Tetragonal NbCo3Ge2 from first principles

NbCo3Ge2 was built from NbCo3Al2 (P4/mmm) by replacing Al by Ge.

Method
VASP relaxed the cell in PBEsol, with PBE PAW potentials (Co, Ge_d, Nb_sv), a 500 eV cutoff, Gaussian smearing of 0.1 eV. That geometry also served for r2SCAN (VASP) and LDA (GPAW). A copy was also relaxed with the machine-learned potential SevenNet-0.

Computing times, on virtual CPUs of a shared AMD EPYC server
Method | k-points | One run
PBEsol (VASP) | 14×14×4 | not given
LDA (GPAW) | 14×14×4 | 12 min on 4 CPUs
r2SCAN (VASP) | 14×14×4 | not given
SevenNet-0 | n/a | under 1 s on 1 CPU
PBEsol+DMFT (w2dynamics) | 18×18×6 | not given
One run is the wall time to compute the 6-atom cell from scratch, at fixed geometry with those k-points, plus any analysis of its bands, orbitals and charges, which differs between methods. DMFT's k-points and times are for primitive cells, which can have fewer atoms, and one run covers its bands and all the iterations of its loop.

Optical values are for the mean permittivity over polarisations, from direct transitions, broadened by 0.1 eV or more, and lack excitons, local fields and phonons. They have a k-mesh of their own (26×26×8), which can leave them a few per cent off. Free electrons have Gaussian fillings of 0.2 eV here, and an assumed damping of 0.1 eV. In tests on known metals, the reflectance of orange or red light was typically 5 points off, but up to 30 in coloured ones such as copper and gold. In tests on known crystals, the index and extinction at 193 nm were typically 0.1 off, and at times 0.6. The density of states is a broadened average over interpolated bands, and can be 20% or more from the value at the Fermi level itself. The spins were started parallel, and another order may lie lower. A review of the runs doubts the spin moment per atom from LDA (GPAW), as the smearing may have much effect on the result.

Properties
Property | Method and value
Formation energy (eV/atom) | PBEsol gives −0.193, SevenNet-0 gives −0.194
Spin moment per atom (μB) | PBEsol gives 0.18, r2SCAN gives 0.36, LDA gives 0.04
Volume per atom (Å³) | PBEsol gives 12.33, SevenNet-0 gives 12.78
Reflectance at 589 nm (%) | PBEsol gives 54.9
Refractive index at 589 nm | PBEsol gives 3.37
Extinction coefficient at 193 nm | PBEsol gives 2.99
Bulk modulus (GPa) | SevenNet-0 gives 183
Density of states at E_F (states/eV per atom) | PBEsol gives 0.74, r2SCAN gives 0.58, LDA gives 0.94

It has no band gap in PBEsol, and the states at the Fermi level are mainly Co d. Dynamical mean-field theory (PBEsol+DMFT in w2dynamics; U = 7.3 eV and J = 0.88 eV on Co d; U = 3 eV and J = 0.48 eV on Nb d) describes the paramagnet at 600 K. Such results depend on U and J. The paramagnet is a Fermi liquid. It has a mass enhancement of 1.5 and no large unscreened d moment.

Stability
At 0 K, SevenNet-0 finds it unstable, with imaginary vibration in a supercell of 24 atoms (down to 57i cm⁻¹).

Structure
The crystal is tetragonal (P4/mmm). Its primitive cell in fractional coordinates:
a, b, c = 2.822, 2.822, 9.288 Å; α, β, γ = 90°, 90°, 90°
Ge 0 0 0.3398
Ge 0 0 0.6602
Co 0.5 0.5 0.5
Co 0.5 0.5 0.1991
Co 0.5 0.5 0.8009
Nb 0 0 0